Relaxed structures: Ge2Si3

In Ge2Si3, every Si atom was replaced by C or Sn. Each began in the structure of Ge2Si3, and the atoms and the lattice relaxed within its symmetry.

Ge2Si3 (R-3m), relaxed in r2SCAN:
{"group": "R-3m", "cell": {"a": 3.91, "c": 47.887}, "sites": [["Ge", "6c", 0, 0, 0.2247], ["Ge", "6c", 0, 0, 0.424], ["Si", "6c", 0, 0, 0.0247], ["Si", "6c", 0, 0, 0.1745], ["Si", "6c", 0, 0, 0.3738]]}

Ge2Si3 (R-3m), relaxed in PBEsol:
{"group": "R-3m", "cell": {"a": 3.905, "c": 47.824}, "sites": [["Ge", "6c", 0, 0, 0.2247], ["Ge", "6c", 0, 0, 0.4239], ["Si", "6c", 0, 0, 0.0247], ["Si", "6c", 0, 0, 0.1745], ["Si", "6c", 0, 0, 0.3738]]}

Ge2C3 (R-3m), unstable to distortion according to a learned potential, relaxed in r2SCAN:
{"group": "R-3m", "cell": {"a": 2.621, "c": 53.999}, "sites": [["C", "6c", 0, 0, 0.0146], ["C", "6c", 0, 0, 0.1705], ["C", "6c", 0, 0, 0.3567], ["Ge", "6c", 0, 0, 0.2099], ["Ge", "6c", 0, 0, 0.3952]]}

Ge2C3 (R-3m), unstable to distortion according to a learned potential, relaxed in PBEsol:
{"group": "R-3m", "cell": {"a": 2.611, "c": 52.207}, "sites": [["C", "6c", 0, 0, 0.0152], ["C", "6c", 0, 0, 0.1701], ["C", "6c", 0, 0, 0.3573], ["Ge", "6c", 0, 0, 0.212], ["Ge", "6c", 0, 0, 0.3974]]}

Ge2Sn3 (R-3m), relaxed in r2SCAN:
{"group": "R-3m", "cell": {"a": 4.405, "c": 54.368}, "sites": [["Ge", "6c", 0, 0, 0.2256], ["Ge", "6c", 0, 0, 0.4283], ["Sn", "6c", 0, 0, 0.0259], ["Sn", "6c", 0, 0, 0.1767], ["Sn", "6c", 0, 0, 0.3795]]}

Ge2Sn3 (R-3m), relaxed in PBEsol:
{"group": "R-3m", "cell": {"a": 4.38, "c": 54.382}, "sites": [["Ge", "6c", 0, 0, 0.2257], ["Ge", "6c", 0, 0, 0.4285], ["Sn", "6c", 0, 0, 0.0258], ["Sn", "6c", 0, 0, 0.177], ["Sn", "6c", 0, 0, 0.3797]]}
